Relaxed structures: Pd2InSb

The outermost plane of In on both faces of a (100) film of Pd2InSb was replaced by Al, Sn or Au. The film has 12 atoms in its cell. They relaxed, at the in-plane lattice that an earlier step gave it.

A (100) film of Pd2InSb, about 8 Å thick (on the ordered crystal's own axes), relaxed in PBE:
12
Lattice="5.2666 0 0 0 5.6585 0 0 0 18.2569" pbc="T T F"
Sb 2.633 1.781 6.435
In 0 3.795 6.39
Pd 0 0.902 6.631
Pd 2.633 4.77 6.669
Pd 2.633 0.973 9.128
In 0 1.922 9.128
Sb 2.633 3.814 9.128
Pd 0 4.75 9.128
Pd 0 0.902 11.626
Pd 2.633 4.77 11.588
Sb 2.633 1.781 11.822
In 0 3.795 11.867

A (100) film of Pd2InSb, about 8 Å thick (on the ordered crystal's own axes), with Al for the outermost In, relaxed in PBE:
12
Lattice="5.2666 0 0 0 5.6585 0 0 0 18.4782" pbc="T T F"
Sb 2.633 1.813 6.531
Pd 0 0.848 6.776
Al 0 3.871 6.814
Pd 2.633 4.716 6.768
Pd 2.633 0.971 9.239
In 0 1.926 9.239
Sb 2.633 3.808 9.239
Pd 0 4.756 9.239
Pd 0 0.848 11.702
Al 0 3.871 11.664
Pd 2.633 4.716 11.71
Sb 2.633 1.813 11.947

A (100) film of Pd2InSb, about 8 Å thick (on the ordered crystal's own axes), with Sn for the outermost In, relaxed in PBE:
12
Lattice="5.2666 0 0 0 5.6585 0 0 0 18.4782" pbc="T T F"
Sb 2.633 1.788 6.516
Sn 0 3.82 6.532
Pd 0 0.909 6.71
Pd 2.633 4.774 6.754
Pd 2.633 0.962 9.239
In 0 1.89 9.239
Sb 2.633 3.798 9.239
Pd 0 4.725 9.239
Pd 2.633 4.774 11.724
Pd 0 0.909 11.768
Sn 0 3.82 11.946
Sb 2.633 1.788 11.962

A (100) film of Pd2InSb, about 8 Å thick (on the ordered crystal's own axes), with Au for the outermost In, relaxed in PBE:
12
Lattice="5.2666 0 0 0 5.6585 0 0 0 18.4782" pbc="T T F"
Sb 2.633 1.749 6.511
Au 0 3.673 6.688
Pd 2.633 4.704 6.726
Pd 0 0.829 6.811
Pd 2.633 1.082 9.239
In 0 2.075 9.239
Sb 2.633 3.983 9.239
Pd 0 4.905 9.239
Pd 0 0.829 11.667
Au 0 3.673 11.79
Pd 2.633 4.704 11.752
Sb 2.633 1.749 11.968
